Relaxed structures: Ta2AuAl

The outermost plane of Al on both faces of a (110) film of Ta2AuAl was replaced by Ga, In or Sn. The film has 16 atoms in its cell. They relaxed, at the in-plane lattice that an earlier step gave it.

A (110) film of Ta2AuAl, about 8 Å thick, relaxed in PBEsol:
16
Lattice="8.2919 0 0 0 4.0216 0 0 0 19.0322" pbc="T T F"
Al 2.089 0 6.362
Au 3.912 2.011 6.46
Ta 6.139 0 6.633
Ta 8.142 2.011 6.677
Al 2.069 2.011 8.425
Ta 0.048 0 8.54
Au 3.825 0 8.528
Ta 5.961 2.011 8.525
Ta 5.961 0 10.508
Ta 0.048 2.011 10.492
Au 3.825 2.011 10.505
Al 2.069 0 10.607
Ta 8.142 0 12.355
Ta 6.139 2.011 12.399
Au 3.912 0 12.572
Al 2.089 2.011 12.671

A (110) film of Ta2AuAl, about 8 Å thick, with Ga for the outermost Al, relaxed in PBEsol:
16
Lattice="8.2919 0 0 0 4.0216 0 0 0 19.3094" pbc="T T F"
Ga 1.997 0 6.445
Au 3.975 2.011 6.606
Ta 6.143 0 6.793
Ta 8.153 2.011 6.824
Al 2.089 2.011 8.541
Ta 0.047 0 8.693
Au 3.819 0 8.666
Ta 5.962 2.011 8.678
Ta 5.962 0 10.632
Ta 0.047 2.011 10.616
Au 3.819 2.011 10.644
Al 2.089 0 10.768
Ta 8.153 0 12.485
Ta 6.143 2.011 12.516
Au 3.975 0 12.704
Ga 1.997 2.011 12.864

A (110) film of Ta2AuAl, about 8 Å thick, with In for the outermost Al, relaxed in PBEsol:
16
Lattice="8.2919 0 0 0 4.0216 0 0 0 19.3094" pbc="T T F"
In 2.029 0 6.108
Au 4.064 2.011 6.571
Ta 6.12 0 6.809
Ta 8.083 2.011 6.837
Al 2.087 2.011 8.518
Ta 0.055 0 8.686
Au 3.79 0 8.658
Ta 5.958 2.011 8.699
Ta 5.958 0 10.611
Ta 0.055 2.011 10.624
Au 3.79 2.011 10.651
Al 2.087 0 10.792
Ta 8.083 0 12.472
Ta 6.12 2.011 12.5
Au 4.064 0 12.738
In 2.029 2.011 13.201

A (110) film of Ta2AuAl, about 8 Å thick, with Sn for the outermost Al, relaxed in PBEsol:
16
Lattice="8.2919 0 0 0 4.0216 0 0 0 19.3094" pbc="T T F"
Sn 2.026 0 6.151
Au 4.113 2.011 6.563
Ta 6.106 0 6.837
Ta 8.087 2.011 6.813
Al 2.084 2.011 8.48
Ta 0.061 0 8.684
Au 3.751 0 8.666
Ta 5.959 2.011 8.72
Ta 5.959 0 10.589
Ta 0.061 2.011 10.626
Au 3.751 2.011 10.643
Al 2.084 0 10.83
Ta 8.087 0 12.497
Ta 6.106 2.011 12.473
Au 4.113 0 12.747
Sn 2.026 2.011 13.158
